Relaxed structures: Au2BrI

In Au2BrI, every Au atom was replaced by Cu or In. Each began in the structure of Au2BrI, and the atoms and the lattice relaxed within its symmetry.

Au2BrI (P42cm), relaxed in LDA (Quantum ESPRESSO):
{"group": "P4_2cm", "cell": {"a": 4.052, "c": 13.222}, "sites": [["Au", "4d", 0.2511, 0.2511, 0.9996], ["Br", "2b", 0.5, 0.5, 0.3454], ["I", "2a", 0, 0, 0.1632]]}

Au2BrI (P42cm), relaxed in PBEsol+D3(BJ) (SIESTA):
{"group": "P4_2cm", "cell": {"a": 4.051, "c": 13.104}, "sites": [["Au", "4d", 0.2505, 0.2505, 0.9991], ["Br", "2b", 0.5, 0.5, 0.3396], ["I", "2a", 0, 0, 0.17]]}

Cu2BrI (P42cm), unstable to distortion according to a learned potential, relaxed in rVV10 (our DFT code):
{"group": "P4_2cm", "cell": {"a": 4.133, "c": 12.859}, "sites": [["Br", "2b", 0.5, 0.5, 0.3567], ["Cu", "4d", 0.2582, 0.2582, 0.9997], ["I", "2a", 0, 0, 0.1517]]}

Cu2BrI (P42cm), unstable to distortion according to a learned potential, relaxed in LDA (Quantum ESPRESSO):
{"group": "P4_2cm", "cell": {"a": 3.857, "c": 12.821}, "sites": [["Br", "2b", 0.5, 0.5, 0.3571], ["Cu", "4d", 0.2544, 0.2544, 0.9992], ["I", "2a", 0, 0, 0.1523]]}

Cu2BrI (P42cm), unstable to distortion according to a learned potential, relaxed in HSE06+D3(BJ) (our DFT code):
{"group": "P4_2cm", "cell": {"a": 4.106, "c": 12.508}, "sites": [["Br", "2b", 0.5, 0.5, 0.3567], ["Cu", "4d", 0.2569, 0.2569, 0.9994], ["I", "2a", 0, 0, 0.1522]]}

Cu2BrI (P42cm), unstable to distortion according to a learned potential, relaxed in PBEsol+D3(BJ) (SIESTA):
{"group": "P4_2cm", "cell": {"a": 3.797, "c": 12.964}, "sites": [["Br", "2b", 0.5, 0.5, 0.3534], ["Cu", "4d", 0.2512, 0.2512, 0.9984], ["I", "2a", 0, 0, 0.1575]]}
